Relaxed structures: YSc2In3N6

One point defect at a time was put into YSc2In3N6: In vacancy (site 1 of 2); In vacancy (site 2 of 2). The perfect cell has 48 atoms. Its lattice was held, and the atoms relaxed.

YSc2In3N6 (P4/mmm), relaxed in r2SCAN+D3(BJ):
{"group": "P4/mmm", "cell": {"a": 3.29, "c": 13.818}, "sites": [["In", "1a", 0, 0, 0], ["In", "2h", 0.5, 0.5, 0.1665], ["N", "1b", 0, 0, 0.5], ["N", "1c", 0.5, 0.5, 0], ["N", "2g", 0, 0, 0.1668], ["N", "2h", 0.5, 0.5, 0.3304], ["Sc", "2g", 0, 0, 0.3281], ["Y", "1d", 0.5, 0.5, 0.5]]}

A neutral In vacancy (site 1 of 2) in YSc2In3N6 (P4/mmm), 48-atom cell, spin-polarized, relaxed in r2SCAN:
{"group": "I4/mmm", "cell": {"a": 6.606, "c": 27.727}, "sites": [["In", "2b", 0, 0, 0.5], ["In", "4c", 0, 0.5, 0], ["In", "16m", 0.2441, 0.2441, 0.0814], ["N", "4d", 0, 0.5, 0.25], ["N", "4e", 0, 0, 0.0885], ["N", "4e", 0, 0, 0.2498], ["N", "4e", 0, 0, 0.4147], ["N", "8g", 0, 0.5, 0.0831], ["N", "8h", 0.2343, 0.2343, 0.5], ["N", "16m", 0.2495, 0.2495, 0.3349], ["Sc", "4e", 0, 0, 0.1648], ["Sc", "4e", 0, 0, 0.3377], ["Sc", "8g", 0, 0.5, 0.1631], ["Y", "8f", 0.25, 0.25, 0.25]]}

A neutral In vacancy (site 1 of 2) in YSc2In3N6 (P4/mmm), 48-atom cell, spin-polarized, relaxed in PBEsol:
{"group": "I4/mmm", "cell": {"a": 6.575, "c": 27.618}, "sites": [["In", "2b", 0, 0, 0.5], ["In", "4c", 0, 0.5, 0], ["In", "16m", 0.2443, 0.2443, 0.0819], ["N", "4d", 0, 0.5, 0.25], ["N", "4e", 0, 0, 0.089], ["N", "4e", 0, 0, 0.2499], ["N", "4e", 0, 0, 0.4144], ["N", "8g", 0, 0.5, 0.0835], ["N", "8h", 0.2348, 0.2348, 0.5], ["N", "16m", 0.2495, 0.2495, 0.3343], ["Sc", "4e", 0, 0, 0.1653], ["Sc", "4e", 0, 0, 0.3372], ["Sc", "8g", 0, 0.5, 0.1635], ["Y", "8f", 0.25, 0.25, 0.25]]}

A neutral In vacancy (site 2 of 2) in YSc2In3N6 (P4/mmm), 48-atom cell, spin-polarized, relaxed in r2SCAN:
{"group": "I4mm", "cell": {"a": 6.606, "c": 27.727}, "sites": [["In", "2a", 0, 0, 0.1655], ["In", "2a", 0, 0, 0.6672], ["In", "2a", 0, 0, 0.8334], ["In", "4b", 0, 0.5, 0.1672], ["In", "4b", 0, 0.5, 0.3328], ["In", "8c", 0.2449, 0.2449, 0.2516], ["N", "2a", 0, 0, 0.0855], ["N", "2a", 0, 0, 0.2443], ["N", "2a", 0, 0, 0.4175], ["N", "2a", 0, 0, 0.5858], ["N", "2a", 0, 0, 0.7482], ["N", "2a", 0, 0, 0.9162], ["N", "4b", 0, 0.5, 0.0854], ["N", "4b", 0, 0.5, 0.2504], ["N", "4b", 0, 0.5, 0.4147], ["N", "8c", 0.2367, 0.2367, 0.8329], ["N", "8c", 0.2488, 0.2488, 0.6672], ["N", "8c", 0.25, 0.25, 0.0038], ["Sc", "8c", 0.2435, 0.2435, 0.4099], ["Sc", "8c", 0.2499, 0.2499, 0.5855], ["Y", "2a", 0, 0, 0.5005], ["Y", "2a", 0, 0, 0.9988], ["Y", "4b", 0, 0.5, 0.4995]]}

A neutral In vacancy (site 2 of 2) in YSc2In3N6 (P4/mmm), 48-atom cell, spin-polarized, relaxed in PBEsol (doubtful):
{"group": "I4mm", "cell": {"a": 6.575, "c": 27.618}, "sites": [["In", "2a", 0, 0, 0.1652], ["In", "2a", 0, 0, 0.667], ["In", "2a", 0, 0, 0.8338], ["In", "4b", 0, 0.5, 0.1668], ["In", "4b", 0, 0.5, 0.3334], ["In", "8c", 0.2455, 0.2455, 0.2517], ["N", "2a", 0, 0, 0.0849], ["N", "2a", 0, 0, 0.244], ["N", "2a", 0, 0, 0.4176], ["N", "2a", 0, 0, 0.585], ["N", "2a", 0, 0, 0.7478], ["N", "2a", 0, 0, 0.9171], ["N", "4b", 0, 0.5, 0.0848], ["N", "4b", 0, 0.5, 0.2503], ["N", "4b", 0, 0.5, 0.4154], ["N", "8c", 0.237, 0.237, 0.8334], ["N", "8c", 0.2488, 0.2488, 0.6667], ["N", "8c", 0.25, 0.25, 0.5037], ["Sc", "8c", 0.2441, 0.2441, 0.4105], ["Sc", "8c", 0.2498, 0.2498, 0.5851], ["Y", "2a", 0, 0, 0.5004], ["Y", "2a", 0, 0, 0.9989], ["Y", "4b", 0, 0.5, 0.4995]]}

A neutral In vacancy (site 2 of 2) in YSc2In3N6 (P4/mmm), 48-atom cell, spin-polarized, relaxed in r2SCAN+D3(BJ):
{"group": "I4mm", "cell": {"a": 6.581, "c": 27.636}, "sites": [["In", "2a", 0, 0, 0.1655], ["In", "2a", 0, 0, 0.6672], ["In", "2a", 0, 0, 0.8334], ["In", "4b", 0, 0.5, 0.1672], ["In", "4b", 0, 0.5, 0.3329], ["In", "8c", 0.2448, 0.2448, 0.2517], ["N", "2a", 0, 0, 0.0854], ["N", "2a", 0, 0, 0.2444], ["N", "2a", 0, 0, 0.4174], ["N", "2a", 0, 0, 0.5858], ["N", "2a", 0, 0, 0.7483], ["N", "2a", 0, 0, 0.9161], ["N", "4b", 0, 0.5, 0.0853], ["N", "4b", 0, 0.5, 0.2503], ["N", "4b", 0, 0.5, 0.4147], ["N", "8c", 0.2372, 0.2372, 0.8329], ["N", "8c", 0.2488, 0.2488, 0.6672], ["N", "8c", 0.25, 0.25, 0.0036], ["Sc", "8c", 0.2434, 0.2434, 0.41], ["Sc", "8c", 0.2499, 0.2499, 0.5855], ["Y", "2a", 0, 0, 0.5004], ["Y", "2a", 0, 0, 0.9987], ["Y", "4b", 0, 0.5, 0.4995]]}
